Relaxed structures: ScAl3O6

The amount of Sn in ScAl3O6 was varied, by putting it in place of one Al atom (6-fold site) in cells of 40 and 20 atoms. In each cell the atoms and the lattice relaxed.

Sn substituting for Al (6-fold site) in ScAl3O6 (P-3m1), 8.33% Sn, relaxed in PBEsol (VASP):
{"group": "P-3m1", "cell": {"a": 6.319, "c": 11.583}, "sites": [["Al", "2d", "1/3", "2/3", 0.2483], ["Al", "3e", 0, 0.5, 0], ["Al", "6i", 0.1689, 0.3379, 0.7531], ["O", "2c", 0, 0, 0.2364], ["O", "2d", "1/3", "2/3", 0.086], ["O", "2d", "1/3", "2/3", 0.4128], ["O", "6i", 0.0018, 0.5009, 0.2515], ["O", "6i", 0.1646, 0.3293, 0.5908], ["O", "6i", 0.1852, 0.3704, 0.918], ["Sc", "1b", 0, 0, 0.5], ["Sc", "3f", 0, 0.5, 0.5], ["Sn", "1a", 0, 0, 0]]}

Sn substituting for Al (6-fold site) in ScAl3O6 (P-3m1), 16.7% Sn, relaxed in PBEsol (VASP):
{"group": "P-3m1", "cell": {"a": 3.185, "c": 23.556}, "sites": [["Al", "1b", 0, 0, 0.5], ["Al", "2d", "1/3", "2/3", 0.3819], ["Al", "2d", "1/3", "2/3", 0.8648], ["O", "2c", 0, 0, 0.135], ["O", "2c", 0, 0, 0.3817], ["O", "2d", "1/3", "2/3", 0.3022], ["O", "2d", "1/3", "2/3", 0.4623], ["O", "2d", "1/3", "2/3", 0.7851], ["O", "2d", "1/3", "2/3", 0.9466], ["Sc", "2c", 0, 0, 0.2585], ["Sn", "1a", 0, 0, 0]]}
